Relaxed structures: Ti4RuFe3

Hydrostatic pressure was applied to Ti4RuFe3. The atoms and the lattice relaxed at each pressure.

Ti4RuFe3 (I4/mmm), relaxed in r2SCAN (VASP):
{"group": "I4/mmm", "cell": {"a": 4.21, "c": 23.826}, "sites": [["Fe", "2a", 0, 0, 0], ["Fe", "2b", 0, 0, 0.5], ["Fe", "4e", 0, 0, 0.2505], ["Fe", "4e", 0, 0, 0.3751], ["Ru", "4e", 0, 0, 0.1251], ["Ti", "8g", 0, 0.5, 0.0615], ["Ti", "8g", 0, 0.5, 0.1885]]}

Ti4RuFe3 (I4/mmm), relaxed in PBEsol (VASP):
{"group": "I4/mmm", "cell": {"a": 4.171, "c": 23.628}, "sites": [["Fe", "2a", 0, 0, 0], ["Fe", "2b", 0, 0, 0.5], ["Fe", "4e", 0, 0, 0.2504], ["Fe", "4e", 0, 0, 0.375], ["Ru", "4e", 0, 0, 0.125], ["Ti", "8g", 0, 0.5, 0.0614], ["Ti", "8g", 0, 0.5, 0.1886]]}

Ti4RuFe3 (I4/mmm), at 2 GPa, relaxed in r2SCAN (VASP):
{"group": "I4/mmm", "cell": {"a": 4.196, "c": 23.754}, "sites": [["Fe", "2a", 0, 0, 0], ["Fe", "2b", 0, 0, 0.5], ["Fe", "4e", 0, 0, 0.2505], ["Fe", "4e", 0, 0, 0.3751], ["Ru", "4e", 0, 0, 0.1251], ["Ti", "8g", 0, 0.5, 0.0615], ["Ti", "8g", 0, 0.5, 0.1885]]}

Ti4RuFe3 (I4/mmm), at 2 GPa, relaxed in PBEsol (VASP):
{"group": "I4/mmm", "cell": {"a": 4.158, "c": 23.556}, "sites": [["Fe", "2a", 0, 0, 0], ["Fe", "2b", 0, 0, 0.5], ["Fe", "4e", 0, 0, 0.2504], ["Fe", "4e", 0, 0, 0.375], ["Ru", "4e", 0, 0, 0.125], ["Ti", "8g", 0, 0.5, 0.0614], ["Ti", "8g", 0, 0.5, 0.1886]]}

Ti4RuFe3 (I4/mmm), at 4 GPa, relaxed in r2SCAN (VASP):
{"group": "I4/mmm", "cell": {"a": 4.183, "c": 23.684}, "sites": [["Fe", "2a", 0, 0, 0], ["Fe", "2b", 0, 0, 0.5], ["Fe", "4e", 0, 0, 0.2505], ["Fe", "4e", 0, 0, 0.3751], ["Ru", "4e", 0, 0, 0.1251], ["Ti", "8g", 0, 0.5, 0.0614], ["Ti", "8g", 0, 0.5, 0.1886]]}

Ti4RuFe3 (I4/mmm), at 4 GPa, relaxed in PBEsol (VASP):
{"group": "I4/mmm", "cell": {"a": 4.145, "c": 23.487}, "sites": [["Fe", "2a", 0, 0, 0], ["Fe", "2b", 0, 0, 0.5], ["Fe", "4e", 0, 0, 0.2504], ["Fe", "4e", 0, 0, 0.375], ["Ru", "4e", 0, 0, 0.1251], ["Ti", "8g", 0, 0.5, 0.0614], ["Ti", "8g", 0, 0.5, 0.1886]]}

Ti4RuFe3 (I4/mmm), at 6 GPa, relaxed in r2SCAN (VASP):
{"group": "I4/mmm", "cell": {"a": 4.171, "c": 23.617}, "sites": [["Fe", "2a", 0, 0, 0], ["Fe", "2b", 0, 0, 0.5], ["Fe", "4e", 0, 0, 0.2505], ["Fe", "4e", 0, 0, 0.3751], ["Ru", "4e", 0, 0, 0.1251], ["Ti", "8g", 0, 0.5, 0.0614], ["Ti", "8g", 0, 0.5, 0.1886]]}

Ti4RuFe3 (I4/mmm), at 6 GPa, relaxed in PBEsol (VASP):
{"group": "I4/mmm", "cell": {"a": 4.134, "c": 23.421}, "sites": [["Fe", "2a", 0, 0, 0], ["Fe", "2b", 0, 0, 0.5], ["Fe", "4e", 0, 0, 0.2504], ["Fe", "4e", 0, 0, 0.3751], ["Ru", "4e", 0, 0, 0.1251], ["Ti", "8g", 0, 0.5, 0.0614], ["Ti", "8g", 0, 0.5, 0.1886]]}

Ti4RuFe3 (I4/mmm), at 8 GPa, relaxed in r2SCAN (VASP):
{"group": "I4/mmm", "cell": {"a": 4.16, "c": 23.552}, "sites": [["Fe", "2a", 0, 0, 0], ["Fe", "2b", 0, 0, 0.5], ["Fe", "4e", 0, 0, 0.2505], ["Fe", "4e", 0, 0, 0.3751], ["Ru", "4e", 0, 0, 0.1251], ["Ti", "8g", 0, 0.5, 0.0614], ["Ti", "8g", 0, 0.5, 0.1886]]}

Ti4RuFe3 (I4/mmm), at 8 GPa, relaxed in PBEsol (VASP):
{"group": "I4/mmm", "cell": {"a": 4.122, "c": 23.357}, "sites": [["Fe", "2a", 0, 0, 0], ["Fe", "2b", 0, 0, 0.5], ["Fe", "4e", 0, 0, 0.2504], ["Fe", "4e", 0, 0, 0.3751], ["Ru", "4e", 0, 0, 0.1251], ["Ti", "8g", 0, 0.5, 0.0613], ["Ti", "8g", 0, 0.5, 0.1887]]}
